Relaxed structures: Ge2NBr

In a sheet of Ge2NBr, every Ge atom was replaced by Sn or Pb. Each began in the structure of Ge2NBr, and the atoms and the in-plane lattice relaxed within its symmetry.

A sheet of Ge2NBr, relaxed in PBEsol:
8
Lattice="4.1318 0 0 0 3.427 0 0 0 21.0726" pbc="T T F"
Br 1.982 0 6.621
Ge 3.331 1.713 8.106
Ge 0.866 0 9.581
N 2.084 1.713 9.686
N 0.018 0 11.387
Ge 2.932 1.713 11.492
Ge 1.265 0 12.966
Br 4.048 1.713 14.451

A sheet of Sn2NBr, relaxed in PBEsol:
8
Lattice="4.6135 0 0 0 3.6196 0 0 0 21.7797" pbc="T T F"
Br 2.089 0 6.654
Sn 3.69 1.81 8.133
Sn 1.055 0 9.864
N 2.393 1.81 9.931
N 0.086 0 11.849
Sn 3.362 1.81 11.916
Sn 1.383 0 13.647
Br 4.396 1.81 15.125

A sheet of Pb2NBr, relaxed in PBEsol:
8
Lattice="4.6917 0 0 0 3.7823 0 0 0 22.802" pbc="T T F"
Br 2.087 0 6.966
Pb 3.722 1.891 8.437
Pb 1.083 0 10.327
N 2.491 1.891 10.358
N 0.145 0 12.444
Pb 3.429 1.891 12.475
Pb 1.376 0 14.365
Br 4.433 1.891 15.836
